Relaxed structures: Zr2O

One point defect at a time was put into Zr2O: O vacancy (site 1 of 5); O vacancy (site 3 of 5); Zr vacancy (site 1 of 2). The perfect cell has 36 atoms. Its lattice was held, and the atoms relaxed.

Zr2O (P312), relaxed in r2SCAN:
{"group": "P312", "cell": {"a": 5.652, "c": 10.427}, "sites": [["O", "1a", 0, 0, 0], ["O", "1b", 0, 0, 0.5], ["O", "1c", "1/3", "2/3", 0], ["O", "1f", "2/3", "1/3", 0.5], ["O", "2h", "1/3", "2/3", 0.2575], ["Zr", "6l", 0.0099, 0.3342, 0.8712], ["Zr", "6l", 0.3338, 0.0001, 0.3741]]}

Zr2O (P312), relaxed in PBEsol:
{"group": "P312", "cell": {"a": 5.595, "c": 10.348}, "sites": [["O", "1a", 0, 0, 0], ["O", "1b", 0, 0, 0.5], ["O", "1c", "1/3", "2/3", 0], ["O", "1f", "2/3", "1/3", 0.5], ["O", "2h", "1/3", "2/3", 0.2577], ["Zr", "6l", 0.0101, 0.3343, 0.8717], ["Zr", "6l", 0.3336, 0.0002, 0.3747]]}

Zr2O (P312), relaxed in r2SCAN+D3(BJ):
{"group": "P312", "cell": {"a": 5.627, "c": 10.388}, "sites": [["O", "1a", 0, 0, 0], ["O", "1b", 0, 0, 0.5], ["O", "1c", "1/3", "2/3", 0], ["O", "1f", "2/3", "1/3", 0.5], ["O", "2h", "1/3", "2/3", 0.2574], ["Zr", "6l", 0.009, 0.334, 0.8711], ["Zr", "6l", 0.3337, 0.0001, 0.3741]]}

A neutral O vacancy (site 1 of 5) in Zr2O (P312), 36-atom cell, relaxed in r2SCAN:
{"group": "P312", "cell": {"a": 5.652, "c": 20.854}, "sites": [["O", "1b", 0, 0, 0.5], ["O", "1c", "1/3", "2/3", 0], ["O", "1d", "1/3", "2/3", 0.5], ["O", "2g", 0, 0, 0.2503], ["O", "2h", "1/3", "2/3", 0.1291], ["O", "2h", "1/3", "2/3", 0.3713], ["O", "2i", "2/3", "1/3", 0.2501], ["Zr", "6l", 0.0008, 0.3341, 0.1872], ["Zr", "6l", 0.0055, 0.339, 0.9361], ["Zr", "6l", 0.0098, 0.3341, 0.4356], ["Zr", "6l", 0.3337, 0.0003, 0.687]]}

A neutral O vacancy (site 1 of 5) in Zr2O (P312), 36-atom cell, relaxed in PBEsol:
{"group": "P312", "cell": {"a": 5.595, "c": 20.696}, "sites": [["O", "1b", 0, 0, 0.5], ["O", "1c", "1/3", "2/3", 0], ["O", "1d", "1/3", "2/3", 0.5], ["O", "2g", 0, 0, 0.2502], ["O", "2h", "1/3", "2/3", 0.1292], ["O", "2h", "1/3", "2/3", 0.3712], ["O", "2i", "2/3", "1/3", 0.2501], ["Zr", "6l", 0.0006, 0.3339, 0.1875], ["Zr", "6l", 0.0052, 0.3387, 0.9361], ["Zr", "6l", 0.01, 0.3342, 0.4358], ["Zr", "6l", 0.3336, 0.0004, 0.6873]]}

A neutral O vacancy (site 1 of 5) in Zr2O (P312), 36-atom cell, relaxed in r2SCAN+D3(BJ):
{"group": "P312", "cell": {"a": 5.627, "c": 20.775}, "sites": [["O", "1b", 0, 0, 0.5], ["O", "1c", "1/3", "2/3", 0], ["O", "1d", "1/3", "2/3", 0.5], ["O", "2g", 0, 0, 0.2503], ["O", "2h", "1/3", "2/3", 0.1289], ["O", "2h", "1/3", "2/3", 0.3713], ["O", "2i", "2/3", "1/3", 0.2501], ["Zr", "6l", 0.0008, 0.3341, 0.1872], ["Zr", "6l", 0.0049, 0.3384, 0.9362], ["Zr", "6l", 0.0091, 0.3339, 0.4355], ["Zr", "6l", 0.3336, 0.0003, 0.687]]}

A neutral O vacancy (site 3 of 5) in Zr2O (P312), 36-atom cell, relaxed in r2SCAN:
{"group": "P312", "cell": {"a": 5.652, "c": 20.854}, "sites": [["O", "1a", 0, 0, 0], ["O", "1b", 0, 0, 0.5], ["O", "1d", "1/3", "2/3", 0.5], ["O", "2g", 0, 0, 0.2501], ["O", "2h", "1/3", "2/3", 0.1258], ["O", "2h", "1/3", "2/3", 0.3711], ["O", "2i", "2/3", "1/3", 0.2502], ["Zr", "6l", 0.0012, 0.335, 0.1869], ["Zr", "6l", 0.006, 0.3323, 0.9372], ["Zr", "6l", 0.0095, 0.3341, 0.4353], ["Zr", "6l", 0.3337, 0.0002, 0.6874]]}

A neutral O vacancy (site 3 of 5) in Zr2O (P312), 36-atom cell, relaxed in PBEsol:
{"group": "P312", "cell": {"a": 5.595, "c": 20.696}, "sites": [["O", "1a", 0, 0, 0], ["O", "1b", 0, 0, 0.5], ["O", "1d", "1/3", "2/3", 0.5], ["O", "2g", 0, 0, 0.25], ["O", "2h", "1/3", "2/3", 0.1258], ["O", "2h", "1/3", "2/3", 0.371], ["O", "2i", "2/3", "1/3", 0.25], ["Zr", "6l", 0.0014, 0.3351, 0.187], ["Zr", "6l", 0.0057, 0.3324, 0.9373], ["Zr", "6l", 0.0097, 0.3342, 0.4355], ["Zr", "6l", 0.3336, 0.0003, 0.6877]]}

A neutral O vacancy (site 3 of 5) in Zr2O (P312), 36-atom cell, relaxed in r2SCAN+D3(BJ):
{"group": "P312", "cell": {"a": 5.627, "c": 20.775}, "sites": [["O", "1a", 0, 0, 0], ["O", "1b", 0, 0, 0.5], ["O", "1d", "1/3", "2/3", 0.5], ["O", "2g", 0, 0, 0.2501], ["O", "2h", "1/3", "2/3", 0.1257], ["O", "2h", "1/3", "2/3", 0.3711], ["O", "2i", "2/3", "1/3", 0.2501], ["Zr", "6l", 0.0012, 0.3349, 0.1868], ["Zr", "6l", 0.0055, 0.3323, 0.9372], ["Zr", "6l", 0.0087, 0.3339, 0.4352], ["Zr", "6l", 0.3336, 0.0002, 0.6874]]}

A neutral Zr vacancy (site 1 of 2) in Zr2O (P312), 36-atom cell, relaxed in r2SCAN:
35
Lattice="5.6516 0 0 -2.8258 4.8944 0 0 0 20.8538" pbc="T T T"
O 0.003 3.26 0.005
O -2.82 4.884 0.003
Zr 0.88 1.625 1.36
Zr -1.857 3.293 1.359
Zr 0.963 4.84 1.355
O -0.002 3.259 2.693
Zr 4.688 1.63 3.927
Zr 1.873 3.246 3.909
Zr -0.963 4.879 3.914
O 2.79 1.646 5.209
O 2.833 4.874 5.201
Zr 3.761 0.008 6.462
Zr 0.893 1.657 6.538
Zr 3.771 3.247 6.588
O 0.024 3.358 7.757
Zr 1.726 3.254 9.09
Zr -1.095 4.827 9.098
O -0.005 3.386 10.449
O 2.879 4.744 10.455
Zr 3.826 0.002 11.731
Zr 0.855 1.647 11.708
Zr -1.825 3.278 11.791
O 0.04 3.272 13.095
Zr 1.916 0.01 14.311
Zr -0.91 1.636 14.325
Zr 1.901 3.273 14.31
O 2.853 1.641 15.632
O -2.797 4.892 15.632
Zr 3.788 0.004 16.942
Zr 0.965 1.637 16.939
Zr -1.862 3.262 16.946
O 0.018 3.26 18.165
Zr -0.877 1.633 19.51
Zr 1.866 3.303 19.51
Zr -0.954 4.847 19.508

A neutral Zr vacancy (site 1 of 2) in Zr2O (P312), 36-atom cell, relaxed in PBEsol:
35
Lattice="5.5953 0 0 -2.7976 4.8456 0 0 0 20.6961" pbc="T T T"
O 0.005 3.228 0.005
O -2.79 4.836 0.005
Zr 0.873 1.611 1.346
Zr -1.835 3.263 1.343
Zr 0.957 4.792 1.342
O -0.002 3.227 2.679
Zr 4.646 1.615 3.908
Zr 1.857 3.219 3.889
Zr -0.947 4.834 3.895
O 2.765 1.634 5.181
O 2.807 4.827 5.171
Zr 3.726 0.01 6.42
Zr 0.892 1.641 6.489
Zr 3.734 3.222 6.534
O 0.011 3.299 7.699
Zr 1.703 3.257 9.037
Zr -1.065 4.763 9.05
O -0.032 3.29 10.367
O 2.833 4.735 10.366
Zr 0.846 1.627 11.613
Zr 0.981 4.841 11.618
Zr -1.81 3.247 11.685
O 0.041 3.243 12.99
Zr 1.897 0.008 14.206
Zr -0.902 1.618 14.216
Zr 1.883 3.239 14.205
O 2.825 1.625 15.509
O -2.768 4.844 15.51
Zr 3.752 0.005 16.804
Zr 0.956 1.622 16.801
Zr -1.842 3.232 16.809
O 0.02 3.23 18.024
Zr -0.864 1.618 19.366
Zr 1.847 3.271 19.367
Zr -0.943 4.798 19.366

A neutral Zr vacancy (site 1 of 2) in Zr2O (P312), 36-atom cell, relaxed in r2SCAN+D3(BJ):
35
Lattice="5.627 0 0 -2.8135 4.8731 0 0 0 20.7754" pbc="T T T"
O 0.003 3.245 0.005
O -2.806 4.862 0.003
Zr 0.881 1.615 1.356
Zr -1.851 3.274 1.354
Zr 0.959 4.82 1.351
O -0.001 3.242 2.683
Zr 4.669 1.62 3.913
Zr 1.866 3.231 3.894
Zr -0.957 4.856 3.899
O 2.778 1.636 5.193
O 2.822 4.848 5.184
Zr 3.745 0.005 6.442
Zr 0.887 1.645 6.517
Zr 3.753 3.227 6.567
O 0.021 3.335 7.733
Zr 1.725 3.241 9.056
Zr -1.085 4.812 9.062
O -0.009 3.367 10.406
O 2.862 4.736 10.412
Zr 3.804 0.01 11.683
Zr 0.854 1.642 11.662
Zr -1.822 3.265 11.744
O 0.039 3.261 13.043
Zr 1.907 0.013 14.257
Zr -0.906 1.632 14.27
Zr 1.893 3.261 14.255
O 0.028 0 15.572
O 2.841 1.636 15.572
Zr 3.771 0.005 16.877
Zr 0.961 1.63 16.875
Zr -1.854 3.25 16.882
O 0.018 3.247 18.098
Zr -0.877 1.625 19.436
Zr 1.86 3.286 19.437
Zr -0.948 4.83 19.434
